Relaxed structures: GeTa2C2Sn

Biaxial strain was applied to GeTa2C2Sn in the (0001) plane. Positive strain is tensile. Indices refer to the conventional cell of the ordered crystal (P3m1). The atoms and the rest of the lattice relaxed, so that the only stress is the imposed one.

GeTa2C2Sn (P3m1), -1% biaxial strain in the (0001) plane, relaxed in LDA (GPAW):
{"group": "P3m1", "cell": {"a": 3.325, "c": 10.134}, "sites": [["C", "1b", "1/3", "2/3", 0.9721], ["C", "1c", "2/3", "1/3", 0.7082], ["Ge", "1a", 0, 0, 0.361], ["Sn", "1a", 0, 0, 0.6226], ["Ta", "1b", "1/3", "2/3", 0.1728], ["Ta", "1c", "2/3", "1/3", 0.9133]]}

GeTa2C2Sn (P3m1), -0.5% biaxial strain in the (0001) plane, relaxed in LDA (GPAW):
{"group": "P3m1", "cell": {"a": 3.341, "c": 10.096}, "sites": [["C", "1b", "1/3", "2/3", 0.9713], ["C", "1c", "2/3", "1/3", 0.7081], ["Ge", "1a", 0, 0, 0.3605], ["Sn", "1a", 0, 0, 0.6231], ["Ta", "1b", "1/3", "2/3", 0.1729], ["Ta", "1c", "2/3", "1/3", 0.9141]]}

GeTa2C2Sn (P3m1), +0.5% biaxial strain in the (0001) plane, relaxed in LDA (GPAW):
{"group": "P3m1", "cell": {"a": 3.375, "c": 10.018}, "sites": [["C", "1b", "1/3", "2/3", 0.9698], ["C", "1c", "2/3", "1/3", 0.7079], ["Ge", "1a", 0, 0, 0.3597], ["Sn", "1a", 0, 0, 0.624], ["Ta", "1b", "1/3", "2/3", 0.1732], ["Ta", "1c", "2/3", "1/3", 0.9155]]}

GeTa2C2Sn (P3m1), +1% biaxial strain in the (0001) plane, relaxed in LDA (GPAW):
{"group": "P3m1", "cell": {"a": 3.392, "c": 9.977}, "sites": [["C", "1b", "1/3", "2/3", 0.9691], ["C", "1c", "2/3", "1/3", 0.7077], ["Ge", "1a", 0, 0, 0.3591], ["Sn", "1a", 0, 0, 0.6244], ["Ta", "1b", "1/3", "2/3", 0.1735], ["Ta", "1c", "2/3", "1/3", 0.9162]]}

GeTa2C2Sn (P3m1), +1% biaxial strain in the (0001) plane, other dimensions held, relaxed in LDA (GPAW):
{"group": "P3m1", "cell": {"a": 3.392, "c": 10.057}, "sites": [["C", "1b", "1/3", "2/3", 0.9694], ["C", "1c", "2/3", "1/3", 0.7085], ["Ge", "1a", 0, 0, 0.359], ["Sn", "1a", 0, 0, 0.6247], ["Ta", "1b", "1/3", "2/3", 0.1725], ["Ta", "1c", "2/3", "1/3", 0.9159]]}
